Relaxed structures: Ta2Mo2CN

In Ta2Mo2CN, every Mo atom was replaced by Ti, V or Nb. Each began in the structure of Ta2Mo2CN, and the atoms and the lattice relaxed within its symmetry.

Ta2Mo2CN (P-3m1), relaxed in WC (Quantum ESPRESSO):
{"group": "P-3m1", "cell": {"a": 3.089, "c": 9.386}, "sites": [["C", "1b", 0, 0, 0.5], ["Mo", "2d", "1/3", "2/3", 0.1175], ["N", "1a", 0, 0, 0], ["Ta", "2d", "1/3", "2/3", 0.6318]]}

Ta2Ti2CN (P-3m1), relaxed in PBEsol (our DFT code):
{"group": "P-3m1", "cell": {"a": 3.039, "c": 9.656}, "sites": [["C", "1b", 0, 0, 0.5], ["N", "1a", 0, 0, 0], ["Ta", "2d", "1/3", "2/3", 0.6311], ["Ti", "2d", "1/3", "2/3", 0.1185]]}

Ta2Ti2CN (P-3m1), relaxed in vdW-DF3-opt1 (Quantum ESPRESSO):
{"group": "P-3m1", "cell": {"a": 3.045, "c": 9.668}, "sites": [["C", "1b", 0, 0, 0.5], ["N", "1a", 0, 0, 0], ["Ta", "2d", "1/3", "2/3", 0.6319], ["Ti", "2d", "1/3", "2/3", 0.1193]]}

Ta2Ti2CN (P-3m1), relaxed in WC (Quantum ESPRESSO):
{"group": "P-3m1", "cell": {"a": 3.044, "c": 9.669}, "sites": [["C", "1b", 0, 0, 0.5], ["N", "1a", 0, 0, 0], ["Ta", "2d", "1/3", "2/3", 0.6315], ["Ti", "2d", "1/3", "2/3", 0.1187]]}

Ta2Ti2CN (P-3m1), relaxed in r2SCAN+SOC (our DFT code):
{"group": "P-3m1", "cell": {"a": 3.055, "c": 9.716}, "sites": [["C", "1b", 0, 0, 0.5], ["N", "1a", 0, 0, 0], ["Ta", "2d", "1/3", "2/3", 0.631], ["Ti", "2d", "1/3", "2/3", 0.1198]]}

Ta2Ti2CN (P-3m1), relaxed in HSE06 (our DFT code):
{"group": "P-3m1", "cell": {"a": 3.046, "c": 9.686}, "sites": [["C", "1b", 0, 0, 0.5], ["N", "1a", 0, 0, 0], ["Ta", "2d", "1/3", "2/3", 0.6312], ["Ti", "2d", "1/3", "2/3", 0.12]]}

Ta2V2CN (P-3m1), relaxed in PBEsol (our DFT code):
{"group": "P-3m1", "cell": {"a": 3.001, "c": 9.246}, "sites": [["C", "1b", 0, 0, 0.5], ["N", "1a", 0, 0, 0], ["Ta", "2d", "1/3", "2/3", 0.6373], ["V", "2d", "1/3", "2/3", 0.1111]]}

Ta2V2CN (P-3m1), relaxed in vdW-DF3-opt1 (Quantum ESPRESSO):
{"group": "P-3m1", "cell": {"a": 3.008, "c": 9.259}, "sites": [["C", "1b", 0, 0, 0.5], ["N", "1a", 0, 0, 0], ["Ta", "2d", "1/3", "2/3", 0.638], ["V", "2d", "1/3", "2/3", 0.1118]]}

Ta2V2CN (P-3m1), relaxed in WC (Quantum ESPRESSO):
{"group": "P-3m1", "cell": {"a": 3.006, "c": 9.257}, "sites": [["C", "1b", 0, 0, 0.5], ["N", "1a", 0, 0, 0], ["Ta", "2d", "1/3", "2/3", 0.6377], ["V", "2d", "1/3", "2/3", 0.1113]]}

Ta2V2CN (P-3m1), relaxed in r2SCAN+SOC (our DFT code):
{"group": "P-3m1", "cell": {"a": 3.013, "c": 9.299}, "sites": [["C", "1b", 0, 0, 0.5], ["N", "1a", 0, 0, 0], ["Ta", "2d", "1/3", "2/3", 0.6373], ["V", "2d", "1/3", "2/3", 0.1124]]}

Ta2V2CN (P-3m1), relaxed in HSE06 (our DFT code):
{"group": "P-3m1", "cell": {"a": 3.01, "c": 9.221}, "sites": [["C", "1b", 0, 0, 0.5], ["N", "1a", 0, 0, 0], ["Ta", "2d", "1/3", "2/3", 0.6374], ["V", "2d", "1/3", "2/3", 0.1091]]}

Ta2Nb2CN (P-3m1), relaxed in PBEsol (our DFT code):
{"group": "P-3m1", "cell": {"a": 3.105, "c": 9.711}, "sites": [["C", "1b", 0, 0, 0.5], ["N", "1a", 0, 0, 0], ["Nb", "2d", "1/3", "2/3", 0.1225], ["Ta", "2d", "1/3", "2/3", 0.6273]]}

Ta2Nb2CN (P-3m1), relaxed in vdW-DF3-opt1 (Quantum ESPRESSO):
{"group": "P-3m1", "cell": {"a": 3.111, "c": 9.733}, "sites": [["C", "1b", 0, 0, 0.5], ["N", "1a", 0, 0, 0], ["Nb", "2d", "1/3", "2/3", 0.1235], ["Ta", "2d", "1/3", "2/3", 0.628]]}

Ta2Nb2CN (P-3m1), relaxed in WC (Quantum ESPRESSO):
{"group": "P-3m1", "cell": {"a": 3.11, "c": 9.726}, "sites": [["C", "1b", 0, 0, 0.5], ["N", "1a", 0, 0, 0], ["Nb", "2d", "1/3", "2/3", 0.1228], ["Ta", "2d", "1/3", "2/3", 0.6277]]}

Ta2Nb2CN (P-3m1), relaxed in r2SCAN+SOC (our DFT code):
{"group": "P-3m1", "cell": {"a": 3.116, "c": 9.79}, "sites": [["C", "1b", 0, 0, 0.5], ["N", "1a", 0, 0, 0], ["Nb", "2d", "1/3", "2/3", 0.1243], ["Ta", "2d", "1/3", "2/3", 0.6274]]}

Ta2Nb2CN (P-3m1), relaxed in HSE06 (our DFT code):
{"group": "P-3m1", "cell": {"a": 3.103, "c": 9.771}, "sites": [["C", "1b", 0, 0, 0.5], ["N", "1a", 0, 0, 0], ["Nb", "2d", "1/3", "2/3", 0.123], ["Ta", "2d", "1/3", "2/3", 0.6275]]}

Ta2Nb2CN (P-3m1), held on the lattice of Ta2Mo2CN, relaxed in r2SCAN (our DFT code):
{"group": "P-3m1", "cell": {"a": 3.097, "c": 9.435}, "sites": [["C", "1b", 0, 0, 0.5], ["N", "1a", 0, 0, 0], ["Nb", "2d", "1/3", "2/3", 0.1248], ["Ta", "2d", "1/3", "2/3", 0.629]]}

Ta2Nb2CN (P-3m1), held on the lattice of Ta2Mo2CN, relaxed in PBEsol (our DFT code):
{"group": "P-3m1", "cell": {"a": 3.084, "c": 9.372}, "sites": [["C", "1b", 0, 0, 0.5], ["N", "1a", 0, 0, 0], ["Nb", "2d", "1/3", "2/3", 0.1234], ["Ta", "2d", "1/3", "2/3", 0.6289]]}

Ta2Nb2CN (P-3m1), held on the lattice of Ta2Mo2CN, relaxed in vdW-DF3-opt1 (Quantum ESPRESSO):
{"group": "P-3m1", "cell": {"a": 3.091, "c": 9.394}, "sites": [["C", "1b", 0, 0, 0.5], ["N", "1a", 0, 0, 0], ["Nb", "2d", "1/3", "2/3", 0.1242], ["Ta", "2d", "1/3", "2/3", 0.6294]]}

Ta2Nb2CN (P-3m1), held on the lattice of Ta2Mo2CN, relaxed in WC (Quantum ESPRESSO):
{"group": "P-3m1", "cell": {"a": 3.089, "c": 9.386}, "sites": [["C", "1b", 0, 0, 0.5], ["N", "1a", 0, 0, 0], ["Nb", "2d", "1/3", "2/3", 0.1237], ["Ta", "2d", "1/3", "2/3", 0.6292]]}

Ta2Nb2CN (P-3m1), held on the lattice of Ta2Mo2CN, relaxed in r2SCAN+SOC (our DFT code):
{"group": "P-3m1", "cell": {"a": 3.096, "c": 9.436}, "sites": [["C", "1b", 0, 0, 0.5], ["N", "1a", 0, 0, 0], ["Nb", "2d", "1/3", "2/3", 0.1248], ["Ta", "2d", "1/3", "2/3", 0.629]]}

Ta2Nb2CN (P-3m1), held on the lattice of Ta2Mo2CN, relaxed in HSE06 (our DFT code):
{"group": "P-3m1", "cell": {"a": 3.09, "c": 9.37}, "sites": [["C", "1b", 0, 0, 0.5], ["N", "1a", 0, 0, 0], ["Nb", "2d", "1/3", "2/3", 0.1232], ["Ta", "2d", "1/3", "2/3", 0.6289]]}
